Relaxed structures: Mg3S2Se

In Mg3S2Se, one S atom in 8 (site 2 of 2) was replaced by As or Te. All runs used one cell of 24 atoms, in which the atoms and the lattice relaxed.

Mg3S2Se (P3m1), relaxed in LDA (VASP):
{"group": "P3m1", "cell": {"a": 4.023, "c": 9.869}, "sites": [["Mg", "1a", 0, 0, 0.6665], ["Mg", "1b", "1/3", "2/3", 0.9898], ["Mg", "1c", "2/3", "1/3", 0.3433], ["S", "1a", 0, 0, 0.4208], ["S", "1b", "1/3", "2/3", 0.7441], ["Se", "1c", "2/3", "1/3", 0.0856]]}

As substituting for S (site 2 of 2) in Mg3S2Se (P3m1), 1 in 8, spin-polarized, relaxed in LDA (VASP):
{"group": "P3m1", "cell": {"a": 8.062, "c": 10.001}, "sites": [["As", "1a", 0, 0, 0.4282], ["Mg", "1a", 0, 0, 0.6826], ["Mg", "1b", "1/3", "2/3", 0.3446], ["Mg", "1c", "2/3", "1/3", 0.981], ["Mg", "3d", 0.0008, 0.5004, 0.6657], ["Mg", "3d", 0.1685, 0.337, 0.9916], ["Mg", "3d", 0.3448, 0.1724, 0.3352], ["S", "1c", "2/3", "1/3", 0.7392], ["S", "3d", 0.0007, 0.5004, 0.4216], ["S", "3d", 0.1693, 0.3386, 0.7493], ["Se", "1b", "1/3", "2/3", 0.0913], ["Se", "3d", 0.3365, 0.1683, 0.0809]]}

Te substituting for S (site 2 of 2) in Mg3S2Se (P3m1), 1 in 8, relaxed in LDA (VASP):
{"group": "P3m1", "cell": {"a": 8.139, "c": 9.966}, "sites": [["Mg", "1a", 0, 0, 0.6944], ["Mg", "1b", "1/3", "2/3", 0.346], ["Mg", "1c", "2/3", "1/3", 0.9785], ["Mg", "3d", 0.0008, 0.5004, 0.6662], ["Mg", "3d", 0.169, 0.3381, 0.994], ["Mg", "3d", 0.3587, 0.1793, 0.3336], ["S", "1c", "2/3", "1/3", 0.7361], ["S", "3d", 0.0012, 0.5006, 0.421], ["S", "3d", 0.1699, 0.3398, 0.7503], ["Se", "1b", "1/3", "2/3", 0.0918], ["Se", "3d", 0.3382, 0.1691, 0.0781], ["Te", "1a", 0, 0, 0.4236]]}
